Relaxed structures: GaS

In a sheet of GaS, every S atom was replaced by Se or Te. Each began in the structure of GaS, and the atoms and the in-plane lattice relaxed within its symmetry.

A sheet of GaSe, held on the lattice of GaS, relaxed in PBEsol (ABINIT):
4
Lattice="3.5679 0 0 -1.784 3.0899 0 0 0 17.6563" pbc="T T F"
Se 1.784 1.03 6.359
Ga 0 2.06 7.616
Ga 0 2.06 10.04
Se 1.784 1.03 11.297
